Crystal record: Zr2Sn3MoSe12 (P312)

Zr2Sn3MoSe12 was modelled from ZrSn2S6 (P-31m; itself made from SnS2 by substitution) by rearranging the Zr and Sn atoms into a pattern of space group P-31c, then replacing S by Se, then replacing 25% of the Sn by Mo in an ordered pattern.

Method
The geometry is from rev-vdW-DF2 (VASP, 450 eV cutoff) under symmetry constraints.

Computing times, on virtual CPUs of a shared AMD EPYC server
Method | k-points | One run
rev-vdW-DF2 (VASP) | 6×6×3 | 3.1 min on 12 CPUs
r2SCAN+rVV10 (VASP) | 6×6×3 | 8.4 min on 4 CPUs
HSE06 (VASP) | 6×6×4 | 97 min on 16 CPUs
One run is the wall time to compute the 18-atom cell from scratch, at fixed geometry with those k-points, plus any analysis of its bands, orbitals and charges, which differs between methods. HSE06 (VASP) takes its exact exchange from every second k-point along each axis.

Structure
data_Zr2Sn3MoSe12
_symmetry_space_group_name_H-M 'P312'
_symmetry_Int_Tables_number 149
_cell_length_a 6.653
_cell_length_b 6.653
_cell_length_c 11.779
_cell_angle_alpha 90
_cell_angle_beta 90
_cell_angle_gamma 120
loop_
_atom_site_label
_atom_site_fract_x
_atom_site_fract_y
_atom_site_fract_z
Se1 0.3381 0.0045 0.1364
Se2 0.3645 0.0163 0.6299
Zr1 0.6667 0.3333 0
Mo1 0.6667 0.3333 0.5
Sn1 0.3333 0.6667 0
Zr2 0.3333 0.6667 0.5
Sn2 0 0 0
Sn3 0 0 0.5

Zr has 6 Se at 2.70 to 2.71 Å; Sn has 6 Se at 2.75 to 2.82 Å; Mo has 6 Se at 2.57 Å.

Properties
Formation energy (eV/atom): rev-vdW-DF2 gives −0.621
Volume per atom (Å³): rev-vdW-DF2 gives 25.08

It has no band gap in rev-vdW-DF2.